Relaxed structures: LaY3Ag2

A uniaxial stress strained LaY3Ag2 along [110]. Positive strain is tensile. Indices refer to the conventional cell of the ordered crystal (P4/mmm). The atoms and the rest of the lattice relaxed, so that the only stress is the imposed one.

LaY3Ag2 (P4/mmm), relaxed in PBEsol (VASP):
{"group": "P4/mmm", "cell": {"a": 3.577, "c": 12.323}, "sites": [["Ag", "2g", 0, 0, 0.3532], ["La", "1a", 0, 0, 0], ["Y", "1d", 0.5, 0.5, 0.5], ["Y", "2h", 0.5, 0.5, 0.2104]]}

LaY3Ag2 (P4/mmm), relaxed in PBEsol+SOC (our DFT code):
{"group": "P4/mmm", "cell": {"a": 3.578, "c": 12.331}, "sites": [["Ag", "2g", 0, 0, 0.3532], ["La", "1a", 0, 0, 0], ["Y", "1d", 0.5, 0.5, 0.5], ["Y", "2h", 0.5, 0.5, 0.2104]]}

LaY3Ag2 (P4/mmm), relaxed in BEEF-vdW (VASP):
{"group": "P4/mmm", "cell": {"a": 3.662, "c": 12.576}, "sites": [["Ag", "2g", 0, 0, 0.3533], ["La", "1a", 0, 0, 0], ["Y", "1d", 0.5, 0.5, 0.5], ["Y", "2h", 0.5, 0.5, 0.2095]]}

LaY3Ag2 (P4/mmm), relaxed in r2SCAN+SOC (our DFT code):
{"group": "P4/mmm", "cell": {"a": 3.624, "c": 12.694}, "sites": [["Ag", "2g", 0, 0, 0.3551], ["La", "1a", 0, 0, 0], ["Y", "1d", 0.5, 0.5, 0.5], ["Y", "2h", 0.5, 0.5, 0.2162]]}

LaY3Ag2 (P4/mmm), relaxed in HSE06 (our DFT code):
{"group": "P4/mmm", "cell": {"a": 3.665, "c": 12.657}, "sites": [["Ag", "2g", 0, 0, 0.3544], ["La", "1a", 0, 0, 0], ["Y", "1d", 0.5, 0.5, 0.5], ["Y", "2h", 0.5, 0.5, 0.2171]]}

LaY3Ag2 (P4/mmm), +1.2% uniaxial strain along [110], relaxed in r2SCAN (our DFT code):
{"group": "Cmmm", "cell": {"a": 5.111, "b": 5.188, "c": 12.637}, "sites": [["Ag", "4k", 0, 0, 0.3548], ["La", "2a", 0, 0, 0], ["Y", "2c", 0, 0.5, 0.5], ["Y", "4l", 0, 0.5, 0.216]]}

LaY3Ag2 (P4/mmm), +1.2% uniaxial strain along [110], relaxed in PBEsol+SOC (our DFT code):
{"group": "Cmmm", "cell": {"a": 5.049, "b": 5.12, "c": 12.266}, "sites": [["Ag", "4k", 0, 0, 0.353], ["La", "2a", 0, 0, 0], ["Y", "2c", 0, 0.5, 0.5], ["Y", "4l", 0, 0.5, 0.2104]]}

LaY3Ag2 (P4/mmm), +1.2% uniaxial strain along [110], relaxed in BEEF-vdW (VASP):
{"group": "Cmmm", "cell": {"a": 5.168, "b": 5.241, "c": 12.51}, "sites": [["Ag", "4k", 0, 0, 0.353], ["La", "2a", 0, 0, 0], ["Y", "2c", 0, 0.5, 0.5], ["Y", "4l", 0, 0.5, 0.2095]]}

LaY3Ag2 (P4/mmm), +1.2% uniaxial strain along [110], relaxed in r2SCAN+SOC (our DFT code):
{"group": "Cmmm", "cell": {"a": 5.109, "b": 5.187, "c": 12.638}, "sites": [["Ag", "4k", 0, 0, 0.3549], ["La", "2a", 0, 0, 0], ["Y", "2c", 0, 0.5, 0.5], ["Y", "4l", 0, 0.5, 0.2161]]}

LaY3Ag2 (P4/mmm), +1.2% uniaxial strain along [110], relaxed in HSE06 (our DFT code):
{"group": "Cmmm", "cell": {"a": 5.166, "b": 5.245, "c": 12.606}, "sites": [["Ag", "4k", 0, 0, 0.3541], ["La", "2a", 0, 0, 0], ["Y", "2c", 0, 0.5, 0.5], ["Y", "4l", 0, 0.5, 0.2167]]}

LaY3Ag2 (P4/mmm), +2.4% uniaxial strain along [110], relaxed in r2SCAN (our DFT code):
{"group": "Cmmm", "cell": {"a": 5.095, "b": 5.25, "c": 12.583}, "sites": [["Ag", "4k", 0, 0, 0.3546], ["La", "2a", 0, 0, 0], ["Y", "2c", 0, 0.5, 0.5], ["Y", "4l", 0, 0.5, 0.2159]]}

LaY3Ag2 (P4/mmm), +2.4% uniaxial strain along [110], relaxed in PBEsol (VASP):
{"group": "Cmmm", "cell": {"a": 5.038, "b": 5.18, "c": 12.194}, "sites": [["Ag", "4k", 0, 0, 0.3527], ["La", "2a", 0, 0, 0], ["Y", "2c", 0, 0.5, 0.5], ["Y", "4l", 0, 0.5, 0.2103]]}

LaY3Ag2 (P4/mmm), +2.4% uniaxial strain along [110], relaxed in PBEsol+SOC (our DFT code):
{"group": "Cmmm", "cell": {"a": 5.037, "b": 5.18, "c": 12.204}, "sites": [["Ag", "4k", 0, 0, 0.3527], ["La", "2a", 0, 0, 0], ["Y", "2c", 0, 0.5, 0.5], ["Y", "4l", 0, 0.5, 0.2104]]}

LaY3Ag2 (P4/mmm), +2.4% uniaxial strain along [110], relaxed in BEEF-vdW (VASP):
{"group": "Cmmm", "cell": {"a": 5.156, "b": 5.303, "c": 12.451}, "sites": [["Ag", "4k", 0, 0, 0.3528], ["La", "2a", 0, 0, 0], ["Y", "2c", 0, 0.5, 0.5], ["Y", "4l", 0, 0.5, 0.2095]]}

LaY3Ag2 (P4/mmm), +2.4% uniaxial strain along [110], relaxed in r2SCAN+SOC (our DFT code):
{"group": "Cmmm", "cell": {"a": 5.094, "b": 5.248, "c": 12.584}, "sites": [["Ag", "4k", 0, 0, 0.3546], ["La", "2a", 0, 0, 0], ["Y", "2c", 0, 0.5, 0.5], ["Y", "4l", 0, 0.5, 0.216]]}

LaY3Ag2 (P4/mmm), +2.4% uniaxial strain along [110], relaxed in HSE06 (our DFT code):
{"group": "Cmmm", "cell": {"a": 5.147, "b": 5.307, "c": 12.563}, "sites": [["Ag", "4k", 0, 0, 0.3539], ["La", "2a", 0, 0, 0], ["Y", "2c", 0, 0.5, 0.5], ["Y", "4l", 0, 0.5, 0.2165]]}

LaY3Ag2 (P4/mmm), +3.6% uniaxial strain along [110], relaxed in r2SCAN (our DFT code):
{"group": "Cmmm", "cell": {"a": 5.081, "b": 5.312, "c": 12.531}, "sites": [["Ag", "4k", 0, 0, 0.3543], ["La", "2a", 0, 0, 0], ["Y", "2c", 0, 0.5, 0.5], ["Y", "4l", 0, 0.5, 0.2158]]}

LaY3Ag2 (P4/mmm), +3.6% uniaxial strain along [110], relaxed in PBEsol (VASP):
{"group": "Cmmm", "cell": {"a": 5.026, "b": 5.241, "c": 12.137}, "sites": [["Ag", "4k", 0, 0, 0.3525], ["La", "2a", 0, 0, 0], ["Y", "2c", 0, 0.5, 0.5], ["Y", "4l", 0, 0.5, 0.2102]]}

LaY3Ag2 (P4/mmm), +3.6% uniaxial strain along [110], relaxed in PBEsol+SOC (our DFT code):
{"group": "Cmmm", "cell": {"a": 5.026, "b": 5.241, "c": 12.146}, "sites": [["Ag", "4k", 0, 0, 0.3525], ["La", "2a", 0, 0, 0], ["Y", "2c", 0, 0.5, 0.5], ["Y", "4l", 0, 0.5, 0.2103]]}

LaY3Ag2 (P4/mmm), +3.6% uniaxial strain along [110], relaxed in BEEF-vdW (VASP):
{"group": "Cmmm", "cell": {"a": 5.144, "b": 5.365, "c": 12.395}, "sites": [["Ag", "4k", 0, 0, 0.3526], ["La", "2a", 0, 0, 0], ["Y", "2c", 0, 0.5, 0.5], ["Y", "4l", 0, 0.5, 0.2094]]}

LaY3Ag2 (P4/mmm), +3.6% uniaxial strain along [110], relaxed in r2SCAN+SOC (our DFT code):
{"group": "Cmmm", "cell": {"a": 5.079, "b": 5.31, "c": 12.533}, "sites": [["Ag", "4k", 0, 0, 0.3544], ["La", "2a", 0, 0, 0], ["Y", "2c", 0, 0.5, 0.5], ["Y", "4l", 0, 0.5, 0.2158]]}

LaY3Ag2 (P4/mmm), +3.6% uniaxial strain along [110], relaxed in HSE06 (our DFT code):
{"group": "Cmmm", "cell": {"a": 5.131, "b": 5.369, "c": 12.522}, "sites": [["Ag", "4k", 0, 0, 0.3538], ["La", "2a", 0, 0, 0], ["Y", "2c", 0, 0.5, 0.5], ["Y", "4l", 0, 0.5, 0.2162]]}

LaY3Ag2 (P4/mmm), +3.6% uniaxial strain along [110], other dimensions held, relaxed in r2SCAN (our DFT code):
{"group": "Cmmm", "cell": {"a": 5.127, "b": 5.312, "c": 12.693}, "sites": [["Ag", "4k", 0, 0, 0.3553], ["La", "2a", 0, 0, 0], ["Y", "2c", 0, 0.5, 0.5], ["Y", "4l", 0, 0.5, 0.2178]]}

LaY3Ag2 (P4/mmm), +3.6% uniaxial strain along [110], other dimensions held, relaxed in PBEsol (VASP):
{"group": "Cmmm", "cell": {"a": 5.059, "b": 5.241, "c": 12.323}, "sites": [["Ag", "4k", 0, 0, 0.3536], ["La", "2a", 0, 0, 0], ["Y", "2c", 0, 0.5, 0.5], ["Y", "4l", 0, 0.5, 0.2123]]}

LaY3Ag2 (P4/mmm), +3.6% uniaxial strain along [110], other dimensions held, relaxed in PBEsol+SOC (our DFT code):
{"group": "Cmmm", "cell": {"a": 5.059, "b": 5.241, "c": 12.333}, "sites": [["Ag", "4k", 0, 0, 0.3536], ["La", "2a", 0, 0, 0], ["Y", "2c", 0, 0.5, 0.5], ["Y", "4l", 0, 0.5, 0.2124]]}

LaY3Ag2 (P4/mmm), +3.6% uniaxial strain along [110], other dimensions held, relaxed in BEEF-vdW (VASP):
{"group": "Cmmm", "cell": {"a": 5.179, "b": 5.365, "c": 12.577}, "sites": [["Ag", "4k", 0, 0, 0.3535], ["La", "2a", 0, 0, 0], ["Y", "2c", 0, 0.5, 0.5], ["Y", "4l", 0, 0.5, 0.2109]]}

LaY3Ag2 (P4/mmm), +3.6% uniaxial strain along [110], other dimensions held, relaxed in r2SCAN+SOC (our DFT code):
{"group": "Cmmm", "cell": {"a": 5.125, "b": 5.31, "c": 12.694}, "sites": [["Ag", "4k", 0, 0, 0.3553], ["La", "2a", 0, 0, 0], ["Y", "2c", 0, 0.5, 0.5], ["Y", "4l", 0, 0.5, 0.2179]]}

LaY3Ag2 (P4/mmm), +3.6% uniaxial strain along [110], other dimensions held, relaxed in HSE06 (our DFT code):
{"group": "Cmmm", "cell": {"a": 5.183, "b": 5.369, "c": 12.663}, "sites": [["Ag", "4k", 0, 0, 0.3547], ["La", "2a", 0, 0, 0], ["Y", "2c", 0, 0.5, 0.5], ["Y", "4l", 0, 0.5, 0.2181]]}
